Relaxed structures: Rb2S3

Biaxial strain was applied to Rb2S3 in the (100) plane. Positive strain is tensile. The atoms and the rest of the lattice relaxed, so that the only stress is the imposed one.

Rb2S3 (Cmc21), -1% biaxial strain in the (100) plane, relaxed in PBE (Quantum ESPRESSO):
{"group": "Cmc2_1", "cell": {"a": 7.618, "b": 10.588, "c": 7.86}, "sites": [["Rb", "4a", 0, 0.1062, 0.9599], ["Rb", "4a", 0, 0.4223, 0.1901], ["S", "4a", 0, 0.2011, 0.496], ["S", "8b", 0.2229, 0.159, 0.3483]]}

Rb2S3 (Cmc21), -0.5% biaxial strain in the (100) plane, relaxed in PBE (Quantum ESPRESSO):
{"group": "Cmc2_1", "cell": {"a": 7.591, "b": 10.642, "c": 7.9}, "sites": [["Rb", "4a", 0, 0.1063, 0.9603], ["Rb", "4a", 0, 0.4207, 0.1909], ["S", "4a", 0, 0.2, 0.495], ["S", "8b", 0.2239, 0.1581, 0.3482]]}

Rb2S3 (Cmc21), +0.5% biaxial strain in the (100) plane, relaxed in PBE (Quantum ESPRESSO):
{"group": "Cmc2_1", "cell": {"a": 7.539, "b": 10.749, "c": 7.98}, "sites": [["Rb", "4a", 0, 0.1066, 0.9612], ["Rb", "4a", 0, 0.4176, 0.1923], ["S", "4a", 0, 0.1977, 0.4931], ["S", "8b", 0.2257, 0.1564, 0.348]]}

Rb2S3 (Cmc21), +1% biaxial strain in the (100) plane, relaxed in PBE (Quantum ESPRESSO):
{"group": "Cmc2_1", "cell": {"a": 7.514, "b": 10.802, "c": 8.019}, "sites": [["Rb", "4a", 0, 0.1067, 0.9616], ["Rb", "4a", 0, 0.4161, 0.1929], ["S", "4a", 0, 0.1966, 0.4921], ["S", "8b", 0.2267, 0.1556, 0.348]]}

Rb2S3 (Cmc21), +1% biaxial strain in the (100) plane, other dimensions held, relaxed in PBE (Quantum ESPRESSO):
{"group": "Cmc2_1", "cell": {"a": 7.564, "b": 10.802, "c": 8.019}, "sites": [["Rb", "4a", 0, 0.107, 0.9606], ["Rb", "4a", 0, 0.4162, 0.1931], ["S", "4a", 0, 0.1966, 0.4923], ["S", "8b", 0.2253, 0.1557, 0.3483]]}
